Orthorhombic PbSnO2S from first principles

PbSnO2S was built from PbZrO2S (Amm2; itself made from PbZrO3 by substitution) by replacing Zr by Sn.

PBE: plane-wave DFT (VASP), gave the structure
MACE-MPA-0: machine-learned potential, relaxed for itself

Computing times, on virtual CPUs of a shared server
Method | k-points | One run
PBE (VASP) | 7×9×9 | 1.9 min on 1 CPU
r2SCAN (VASP) | 7×9×9 | 6.4 min on 1 CPU
MACE-MPA-0 | n/a | under 1 s on 1 CPU
One run is the wall time to compute the 5-atom cell from scratch, at fixed geometry with those k-points, plus any analysis of its bands, orbitals and charges, which differs between methods.

A machine-learned potential finds that this structure, once disturbed, distorts and gains at least 205 meV per atom. The formation energy's elemental references include the S8 molecule.

Formation energy (eV/atom): PBE gives −0.874, MACE-MPA-0 gives −0.974
Volume per atom (Å³): PBE gives 17.64, MACE-MPA-0 gives 17.87

It has no band gap in PBE.

At 0 K, MACE-MPA-0 finds it unstable, with imaginary vibration at the zone centre (down to 166i cm⁻¹).

The crystal is orthorhombic, Amm2 (No. 38), with a = 5.128 Å, b = 5.866 Å, c = 5.863 Å. Its sites are O 4e (1/2, 0.268, 0.299); S 2a (0, 0, 0.502); Sn 2b (1/2, 0, 0.528); Pb 2a (0, 0, 0.980).